Relaxed structures: Mg4TeO7

In Mg4TeO7, one Mg atom in 8 was replaced by Al or Ga. All runs used one cell of 24 atoms, in which the atoms and the lattice relaxed.

Al substituting for Mg in Mg4TeO7 (F-43m), 1 in 8, spin-polarized, relaxed in PBEsol (VASP):
24
Lattice="4.3281 -4.3281 0.0237 4.3111 4.3111 0 0.0236 -0.0236 8.5601" pbc="T T T"
Te 0.018 -0.018 0.005
Mg 5.441 -1.13 1.062
Mg 3.233 1.079 1.084
O 4.305 -4.305 1.969
O 2.165 2.146 2.157
O 4.329 -0.018 2.279
Mg 5.402 -3.256 3.23
Mg 7.568 -1.091 3.23
O 4.323 -2.021 4.317
Te 4.364 -0.053 4.317
O 6.332 -0.012 4.317
O 2.154 -0.068 4.381
O 4.379 2.157 4.381
Mg 3.268 -3.268 5.388
Al 1.106 -1.106 5.382
O 4.343 -0.032 6.334
O 2.121 -2.121 6.366
O 0.093 -0.093 6.505
Mg 3.247 -1.123 7.507
Mg 5.434 1.064 7.507
O 4.364 -2.4 8.501
O 6.712 -0.053 8.501
O 2.006 -0.039 8.564
O 4.35 2.305 8.564

Ga substituting for Mg in Mg4TeO7 (F-43m), 1 in 8, relaxed in PBEsol (VASP):
24
Lattice="4.3335 -4.3335 0.0167 4.3222 4.3222 0 0.0166 -0.0166 8.6028" pbc="T T T"
Te 0.012 -0.012 0.023
Mg 5.444 -1.121 1.072
Mg 3.238 1.084 1.09
O 4.321 -4.321 1.984
O 2.168 2.154 2.161
O 4.336 -0.014 2.3
Mg 5.409 -3.25 3.228
Mg 7.572 -1.087 3.228
O 4.332 -2.023 4.326
Te 4.376 -0.054 4.326
O 6.346 -0.01 4.326
O 2.224 -0.032 4.357
O 4.355 2.098 4.357
Mg 3.264 -3.264 5.392
Ga 1.092 -1.092 5.391
O 4.346 -0.024 6.343
O 2.146 -2.146 6.424
O 0.045 -0.045 6.569
Mg 3.253 -1.112 7.546
Mg 5.434 1.069 7.546
O 4.355 -2.386 8.57
O 2.001 -0.027 8.605
O 6.708 -0.033 8.57
O 4.349 2.321 8.605
